Tetragonal Mn3Rh3Sn2 from first principles

This crystal was modelled from Mn3Co3Sn2 (P4mm; itself made from Fe3Sn by substitution) by replacing Co by Fe, then replacing Fe by Rh.

How was it computed?
VASP relaxed the cell in PBEsol, with PBE PAW potentials (Mn_pv, Rh_pv, Sn_d), a 500 eV cutoff, Gaussian smearing of 0.1 eV. A copy was also relaxed with the machine-learned potential PET-OMat-S and LAK (VASP).

Computing times, on virtual CPUs of a shared server
Method | k-points | One run
PBEsol (VASP) | 9×9×5 | 2.7 min on 4 CPUs
LAK (VASP) | 9×9×5 | 3 min on 8 CPUs
PET-OMat-S | n/a | under 1 s on 1 CPU
One run is the wall time to compute the 8-atom cell from scratch, at fixed geometry with those k-points, plus any analysis of its bands, orbitals and charges, which differs between methods.

The density of states is a broadened average over interpolated bands, and can be 20% or more from the value at the Fermi level itself. The formation energy's elemental references include antiferromagnetic fcc Mn. The spins were started parallel, and another order may lie lower.

Where are the atoms?
Tetragonal, P4mm (No. 99), with a = 3.970 Å, c = 7.417 Å
Mn 2c (0, 1/2, 0.252), 1b (1/2, 1/2, 0.503)
Rh 1b (1/2, 1/2, 0.022), 2c (0, 1/2, 0.742)
Sn 1a (0, 0, 0.990), 1a (0, 0, 0.497)

What is known of its stability?
At 0 K, PET-OMat-S finds no imaginary vibration in a supercell of 32 atoms.

What does the calculation predict?
Property | PBEsol | PET-OMat-S | LAK
Formation energy (eV/atom) | −0.094 | −0.143 | n/a
Spin moment per atom (μB) | 1.10 | n/a | 1.56
Volume per atom (Å³) | 14.61 | 15.50 | n/a
Bulk modulus (GPa) | n/a | 97 | n/a
Density of states at E_F (states/eV per atom) | 1.01 | n/a | 0.42

It has no band gap in PBEsol, and the states at the Fermi level are mainly Mn d and Rh d.